Computed properties of CaMgS2 (Pmmn)

This crystal was modelled from BaMgS2 (Pmmn) by replacing Ba by Ca.

The geometry is from r2SCAN (VASP, 520 eV cutoff) under symmetry constraints. Values from the hybrid HSE06 (VASP), PBEsol (VASP) and the machine-learned potential MACE-MPA-0 follow a separate relaxation.

Computing times, on virtual CPUs of a shared AMD EPYC server
Method | k-points | One run
r2SCAN (VASP) | 6×5×3 | not given
PBEsol (VASP) | 6×5×3 | not given
TASK (GPAW) | 6×5×3 | 27 min on 2 CPUs
TASK (VASP) | 6×5×3 | not given
HSEsol (VASP) | 4×3×2 | not given
HSE06 (VASP) | 4×3×2 | not given
MACE-MPA-0 | n/a | under 1 s on 1 CPU
One run is the wall time to compute the 8-atom cell from scratch, at fixed geometry with those k-points, plus any analysis of its bands, orbitals and charges, which differs between methods. Semilocal runs correct the energies, forces and stresses of HSE06 (VASP) for a coarse k-mesh, and a single run's time leaves them out.

The formation energy's elemental references include the S8 molecule. The HSE06 k-mesh is coarse, which can put its gap about 0.05 eV off.

The crystal is orthorhombic (Pmmn). Its primitive cell in extended XYZ format, in Å:
8
Lattice="3.8482 0 0 0 4.8843 0 0 0 9.1608" pbc="T T T"
Mg 0 0 5.404
Mg 1.924 2.442 3.756
S 0 0 7.868
S 1.924 2.442 1.293
S 0 2.442 5.395
S 1.924 0 3.766
Ca 0 0 1.443
Ca 1.924 2.442 7.718

Ca has 7 S at 2.74 to 3.11 Å; Mg has 5 S at 2.44 to 2.53 Å.

Band gap (eV): r2SCAN gives 2.43, HSE06 gives 3.00, PBEsol gives 1.78
Formation energy (eV/atom): r2SCAN gives −1.899, HSE06 gives −1.766, PBEsol gives −1.675, MACE-MPA-0 gives −1.637
Volume per atom (Å³): r2SCAN gives 21.52, HSE06 gives 21.51, PBEsol gives 21.03, MACE-MPA-0 gives 21.79
Bulk modulus (GPa): r2SCAN gives 60, PBEsol gives 59
Harmonic-mean electron mass (m_e): r2SCAN gives 0.535, PBEsol gives 0.526
Harmonic-mean hole mass (m_e): r2SCAN gives 0.65, PBEsol gives 0.59
Long-wavelength refractive index: PBEsol gives 2.30
Shear modulus (GPa): r2SCAN gives 18, PBEsol gives 17
Debye temperature from elasticity (K): r2SCAN gives 327, PBEsol gives 315

In r2SCAN the gap is direct; the valence edge is mainly S p; the conduction edge is mainly Ca d.

At 0 K, PBEsol finds a vibration that is very soft or unstable.